K3SH (Pm-3m)

This crystal was derived from Li3SH (Pm-3m) by replacing Li by K.

PBEsol: plane-wave DFT (Quantum ESPRESSO), gave the structure
HSE06: hybrid DFT (VASP), relaxed for itself
PET-OMat-S: machine-learned potential, relaxed for itself
SCAN+rVV10: meta-GGA DFT (VASP), relaxed for itself

Computing times, on virtual CPUs of a shared Intel Xeon server
Method | k-points | One run
PBEsol (Quantum ESPRESSO) | 5×5×5 | 58 s on 1 CPU
SCAN+rVV10 (VASP) | 5×5×5 | not given
r2SCAN (VASP) | 5×5×5 | not given
DD-RSH-CAM (VASP) | 3×3×3 | not given
HSE06 (VASP) | 3×3×3 | not given
PET-OMat-S | n/a | under 1 s on 1 CPU
One run is the wall time to compute the 5-atom cell from scratch, at fixed geometry with those k-points, plus any analysis of its bands, orbitals and charges, which differs between methods. One run of DD-RSH-CAM (VASP) leaves out the run for its permittivity. Semilocal runs correct the energies, forces and stresses of HSE06 (VASP) for a coarse k-mesh, and a single run's time leaves them out.

A machine-learned potential finds that this structure, once disturbed, distorts and gains at least 62 meV per atom. The formation energy's elemental references include the S8 molecule. SCAN+rVV10 is the meta-GGA SCAN with nonlocal correlation for dispersion forces. SCAN+rVV10 typically makes a semiconductor's gap 0.8 eV too narrow. The HSE06 k-mesh is coarse, which can put its gap about 0.05 eV off.

The crystal is cubic (Pm-3m). Its primitive cell in fractional coordinates:
a, b, c = 4.997, 4.997, 4.997 Å; α, β, γ = 90°, 90°, 90°
H 0.5 0.5 0.5
K 0 0.5 0.5
K 0.5 0 0.5
K 0.5 0.5 0
S 0 0 0

K has 2 H at 2.50 and 4 S at 3.53 Å.

At 0 K, PBEsol finds no imaginary vibration at the zone centre, though PET-OMat-S finds it unstable, with imaginary vibration in a supercell of 40 atoms (down to 63i cm⁻¹).

Property | PBEsol | HSE06 | PET-OMat-S | SCAN+rVV10
Band gap (eV) | 3.10 | 4.06 | n/a | 3.75
Formation energy (eV/atom) | −0.660 | −0.677 | −0.637 | −0.836
Volume per atom (Å³) | 24.96 | 26.03 | 26.55 | 24.81
Mean static permittivity | 27.0 | n/a | n/a | n/a
Bulk modulus (GPa) | 19 | n/a | 16 | n/a
Harmonic-mean electron mass (m_e) | 0.480 | 0.504 | n/a | n/a
Harmonic-mean hole mass (m_e) | 1.21 | 1.37 | n/a | n/a

In PBEsol the gap is direct; the valence edge is mainly S p. The hybrid DD-RSH-CAM in the program VASP disagrees on the band gap, giving 5.35 eV.